Computed properties of ZrTiPd (I4mm)

The starting structure is a calculated one from the Alexandria database (agm005617277).

We optimised the atoms and lattice with plane-wave r2SCAN in VASP, keeping the symmetry. We then ran optPBE-vdW (VASP) on the result. For comparison we relaxed it with PBEsol (VASP) and the machine-learned potential MACE-MPA-0.

Computing times, on virtual CPUs of a shared Intel Xeon server
Method | k-points | One run
r2SCAN (VASP) | 11×11×11 | not given
PBEsol (VASP) | 11×11×11 | not given
optPBE-vdW (VASP) | 11×11×11 | not given
MACE-MPA-0 | n/a | under 1 s on 1 CPU
PBEsol+DMFT (w2dynamics) | 12×12×12 | 10 min on 8 CPUs
One run is the wall time to compute the 3-atom cell from scratch, at fixed geometry with those k-points, plus any analysis of its bands, orbitals and charges, which differs between methods. DMFT's k-points and times are for primitive cells, which can have fewer atoms, and one run covers its bands and all the iterations of its loop.

The Fermi velocity is from interpolated bands, which at times puts it 10 to 20% too low. optPBE-vdW is a nonlocal van der Waals functional whose exchange was fitted to molecular dimers. The density of states is a broadened average over interpolated bands, and can be 20% or more from the value at the Fermi level itself.

Tetragonal, I4mm (No. 107), with a = 3.192 Å, c = 10.612 Å
Ti 2a (0, 0, 0.6801)
Zr 2a (0, 0, 0.9986)
Pd 2a (0, 0, 0.3218)

Property | r2SCAN | PBEsol | MACE-MPA-0 | optPBE-vdW
Formation energy (eV/atom) | −0.465 | −0.457 | −0.456 | n/a
Volume per atom (Å³) | 18.02 | 17.49 | 18.29 | n/a
Bulk modulus (GPa) | n/a | 143 | 122 | n/a
Density of states at E_F (states/eV per atom) | 0.77 | 0.78 | n/a | 0.85
Shear modulus (GPa) | n/a | 50 | 37 | n/a
Debye temperature from elasticity (K) | n/a | 327 | 284 | n/a
Highest phonon at Γ (cm⁻¹) | n/a | 269 | 249 | n/a
Mean Fermi velocity (10⁵ m/s) | 3.5 | 3.4 | n/a | 3.1

It has no band gap in r2SCAN, and the states at the Fermi level are mainly Ti d and Zr d. Dynamical mean-field theory (PBEsol+DMFT in w2dynamics; U = 5.1 eV and J = 0.7 eV on Pd d; U = 3.7 eV and J = 0.57 eV on Ti d) describes the paramagnet at 600 K. Such results depend on U and J. The paramagnet is a Fermi liquid. It has a mass enhancement of 1.1 and no large unscreened d moment.

At 0 K, PBEsol finds no imaginary vibration at the zone centre.